Relaxed structures: Sn3Ge3SeS2Te3

Films of Sn3Ge3SeS2Te3 with (010) faces were cut to different thicknesses. Each has the bulk's composition, and bare surfaces. Indices refer to the conventional cell of the ordered crystal (Cm). On the hexagonal axes of the simpler crystal in which S and Se aren't told apart, (010) is of the type {11-20}. The in-plane lattice was held at the bulk's, and all atoms relaxed.

The (010) surface of Sn3Ge3SeS2Te3 (Cm), 6.2 Å film, relaxed in PBEsol:
12
Lattice="7.3089 0.0005 0 -2.3469 6.7628 0 0 0 17.2645" pbc="T T F"
Te 1.552 1.649 6.526
Sn 5.797 3.414 6.55
Ge 3.596 0.151 6.777
S 3.865 4.875 6.87
Se 4.927 1.608 8.632
Ge 2.746 3.408 8.632
Te 0.228 4.929 8.632
Sn 4.998 6.65 8.632
S 3.865 4.875 10.394
Ge 3.596 0.151 10.488
Te 1.552 1.649 10.738
Sn 5.797 3.414 10.714

The (010) surface of Sn3Ge3SeS2Te3 (Cm), 12.4 Å film, relaxed in PBEsol:
24
Lattice="7.3089 0.0005 0 -2.3469 6.7628 0 0 0 23.4672" pbc="T T F"
Te 1.472 1.652 6.439
Sn 5.895 3.41 6.599
Ge 3.709 0.09 6.764
S 3.784 4.913 6.769
Ge 2.614 3.388 8.313
Sn 4.9 6.695 8.394
Se 4.911 1.602 8.489
Te 0.271 5.007 8.538
Te 1.479 1.662 10.699
S 3.764 4.921 10.825
Sn 5.942 3.345 10.877
Ge 3.775 0.087 10.955
Ge 2.602 3.469 12.512
S 4.937 1.539 12.642
Sn 4.769 6.726 12.59
Te 0.306 5.044 12.769
Te 1.445 1.626 14.929
Se 3.738 4.984 14.978
Sn 6.074 3.314 15.073
Ge 3.787 0.006 15.154
S 4.958 1.531 16.698
Ge 2.535 3.471 16.703
Sn 7.069 0.029 16.868
Te 0.298 5.033 17.029

The (010) surface of Sn3Ge3SeS2Te3 (Cm), 18.6 Å film, relaxed in PBEsol:
36
Lattice="7.3089 0.0005 0 -2.3469 6.7628 0 0 0 29.6699" pbc="T T F"
Te 1.487 1.698 6.503
Sn 5.886 3.45 6.62
Ge 3.677 0.133 6.765
S 3.816 4.937 6.833
Ge 2.636 3.409 8.413
Se 4.916 1.626 8.512
Sn 4.907 6.693 8.498
Te 0.288 5.049 8.588
Te 1.505 1.681 10.717
Sn 5.867 3.324 10.808
S 3.839 4.932 10.777
Ge 3.683 0.061 10.86
S 4.92 1.566 12.709
Ge 2.627 3.383 12.702
Sn 4.801 6.676 12.672
Te 0.296 5.024 12.798
Ge 3.682 0.02 14.835
Te 1.516 1.675 14.835
Sn 5.896 3.17 14.835
Se 3.806 4.931 14.835
Te 0.296 5.024 16.872
S 4.92 1.566 16.961
Ge 2.627 3.383 16.967
Sn 4.801 6.676 16.998
Ge 3.683 0.061 18.81
Sn 5.867 3.324 18.862
S 3.839 4.932 18.893
Te 1.505 1.681 18.952
Te 0.288 5.049 21.082
Se 4.916 1.626 21.158
Sn 4.907 6.693 21.172
Ge 2.636 3.409 21.256
S 3.816 4.937 22.837
Ge 3.677 0.133 22.905
Sn 5.886 3.45 23.05
Te 1.487 1.698 23.166
